Relaxed structures: Ga6N5P

In Ga6N5P, every Ga atom was replaced by Al or In. Each began in the structure of Ga6N5P, and the atoms and the lattice relaxed within its symmetry.

Al6N5P (P3m1), relaxed in r2SCAN (VASP):
{"group": "P3m1", "cell": {"a": 3.208, "c": 15.761}, "sites": [["Al", "1b", "1/3", "2/3", 0.3503], ["Al", "1b", "1/3", "2/3", 0.6608], ["Al", "1b", "1/3", "2/3", 0.9713], ["Al", "1c", "2/3", "1/3", 0.195], ["Al", "1c", "2/3", "1/3", 0.5057], ["Al", "1c", "2/3", "1/3", 0.8161], ["N", "1b", "1/3", "2/3", 0.4707], ["N", "1b", "1/3", "2/3", 0.7812], ["N", "1c", "2/3", "1/3", 0.3156], ["N", "1c", "2/3", "1/3", 0.626], ["N", "1c", "2/3", "1/3", 0.9366], ["P", "1b", "1/3", "2/3", 0.1208]]}

In6N5P (P3m1), relaxed in r2SCAN (VASP):
{"group": "P3m1", "cell": {"a": 3.633, "c": 17.914}, "sites": [["In", "1b", "1/3", "2/3", 0.3476], ["In", "1b", "1/3", "2/3", 0.6621], ["In", "1b", "1/3", "2/3", 0.9766], ["In", "1c", "2/3", "1/3", 0.1897], ["In", "1c", "2/3", "1/3", 0.5051], ["In", "1c", "2/3", "1/3", 0.8189], ["N", "1b", "1/3", "2/3", 0.4685], ["N", "1b", "1/3", "2/3", 0.784], ["N", "1c", "2/3", "1/3", 0.31], ["N", "1c", "2/3", "1/3", 0.6265], ["N", "1c", "2/3", "1/3", 0.941], ["P", "1b", "1/3", "2/3", 0.1202]]}

Al6N5P (P3m1), held on the lattice of Ga6N5P, relaxed in r2SCAN (VASP):
{"group": "P3m1", "cell": {"a": 3.285, "c": 16.295}, "sites": [["Al", "1b", "1/3", "2/3", 0.3506], ["Al", "1b", "1/3", "2/3", 0.6613], ["Al", "1b", "1/3", "2/3", 0.9716], ["Al", "1c", "2/3", "1/3", 0.195], ["Al", "1c", "2/3", "1/3", 0.506], ["Al", "1c", "2/3", "1/3", 0.8165], ["N", "1b", "1/3", "2/3", 0.4698], ["N", "1b", "1/3", "2/3", 0.7807], ["N", "1c", "2/3", "1/3", 0.3146], ["N", "1c", "2/3", "1/3", 0.6254], ["N", "1c", "2/3", "1/3", 0.9361], ["P", "1b", "1/3", "2/3", 0.1225]]}

Al6N5P (P3m1), held on the lattice of Ga6N5P, relaxed in PBEsol (VASP):
{"group": "P3m1", "cell": {"a": 3.272, "c": 16.302}, "sites": [["Al", "1b", "1/3", "2/3", 0.3515], ["Al", "1b", "1/3", "2/3", 0.661], ["Al", "1b", "1/3", "2/3", 0.9701], ["Al", "1c", "2/3", "1/3", 0.1966], ["Al", "1c", "2/3", "1/3", 0.5063], ["Al", "1c", "2/3", "1/3", 0.8156], ["N", "1b", "1/3", "2/3", 0.4706], ["N", "1b", "1/3", "2/3", 0.7803], ["N", "1c", "2/3", "1/3", 0.3158], ["N", "1c", "2/3", "1/3", 0.6256], ["N", "1c", "2/3", "1/3", 0.9353], ["P", "1b", "1/3", "2/3", 0.1213]]}
